Crystal record: KNa2Sc3Se6 (Cm)

KNa2Sc3Se6 was modelled from KScSe2 (R3m) by replacing 66.7% of the K by Na in an ordered pattern.

How was it computed?
Structure relaxed by r2SCAN in our DFT code. Also run on that structure: the hybrid HSE06 (VASP). Relaxed separately: PBEsol (our DFT code).

Computing times, on virtual CPUs of a shared AMD EPYC server
Method | k-points | One run
r2SCAN (our DFT code) | 5×5×4 | 2.2 min on 1 CPU
PBEsol (our DFT code) | 5×5×4 | 1.7 min on 1 CPU
r2SCAN+D3(BJ) (our DFT code) | 5×5×4 | 1.7 min on 1 CPU
HSE06 (VASP) | 3×3×2 | not given
One run is the wall time to compute the 12-atom cell from scratch, at fixed geometry with those k-points, plus any analysis of its bands, orbitals and charges, which differs between methods.

Where are the atoms?
The crystal is monoclinic (Cm). Its primitive cell in extended XYZ format, in Å:
12
Lattice="5.9027 -3.4079 -0.0001 5.9023 3.4073 -0.0001 -1.9677 1.136 7.3006" pbc="T T T"
Na 5.904 3.404 0.005
Na 7.874 0 0.005
K 3.938 -0.002 0.003
Sc 5.899 1.135 3.602
Sc 3.934 -2.268 3.602
Sc 1.971 1.134 3.604
Se 3.926 2.312 2.095
Se 7.83 2.259 2.095
Se 5.948 -1.162 2.093
Se 5.871 3.39 5.123
Se 3.964 -0.017 5.114
Se 7.869 0.035 5.123

What is known of its stability?
At 0 K, r2SCAN finds no imaginary vibration at the zone centre. Its r2SCAN energy of mixing from KScSe2 and NaScSe2 in the R3m structure is +12 meV/atom.

What does the calculation predict?
Property | Method and value
Band gap (eV) | r2SCAN gives 1.73, HSE06 gives 2.33, PBEsol gives 1.24
Formation energy (eV/atom) | r2SCAN gives −1.827, PBEsol gives −1.578
Volume per atom (Å³) | r2SCAN gives 24.47, PBEsol gives 23.77
Mean static permittivity | r2SCAN gives 15.5, PBEsol gives 17.2
Bulk modulus (GPa) | PBEsol gives 45
Harmonic-mean hole mass (m_e) | r2SCAN gives 0.45, PBEsol gives 0.40

In r2SCAN the gap is indirect; the valence edge is mainly Se p; the conduction edge is mainly Sc d.